Crystal record: Ti3CoPd2Ge3 (Amm2)

The starting structure is that of TiPdGe (P-62m), with 1/3 of the Pd replaced by Co in one ordered arrangement.

Method
We optimised the atoms and lattice with plane-wave PBE, keeping the symmetry. For comparison we relaxed it with the machine-learned potential PET-OMat-S and r2SCAN.

Computing times, on virtual CPUs of a shared Intel Xeon (Granite Rapids) server
Method | k-points | One run
PBE | 8×6×6 | 2 min on 2 CPUs
r2SCAN | 8×6×6 | 2.8 min on 2 CPUs
PET-OMat-S | n/a | under 1 s on 1 CPU
One run is the wall time to compute the 9-atom cell from scratch, at fixed geometry with those k-points, plus any analysis of its bands, orbitals and charges, which differs between methods.

The density of states is a broadened average over interpolated bands, and can be 20% or more from the value at the Fermi level itself. The properties listed below are for a state with no moment on Co.

Structure
The crystal is orthorhombic (Amm2). Its primitive cell in POSCAR format:
Ti3CoPd2Ge3
1.0
3.7359 0 0
0 5.7265 3.1906
0 -5.7265 3.1906
Ti Co Ge Pd
3 1 3 2
Direct
0 0.5863 0.0051
0 0.0051 0.5863
0 0.4359 0.4359
0.5 0.7396 0.7396
0.5 0.671 0.3466
0 0.9709 0.9709
0.5 0.3466 0.671
0.5 0.2493 0.9954
0.5 0.9954 0.2493

Properties
Property | PBE | PET-OMat-S | r2SCAN
Formation energy (eV/atom) | −0.644 | −0.644 | −0.647
Volume per atom (Å³) | 15.17 | 15.17 | 14.86
Bulk modulus (GPa) | 155 | 150 | n/a
Density of states at E_F (states/eV per atom) | 0.78 | n/a | 0.70
Shear modulus (GPa) | 65 | 63 | n/a
Highest phonon at Γ (cm⁻¹) | 276 | 277 | n/a

It has no band gap in PBE, and the states at the Fermi level are mainly Ti d and Co d.

Stability
At 0 K, PBE finds no imaginary vibration at the zone centre.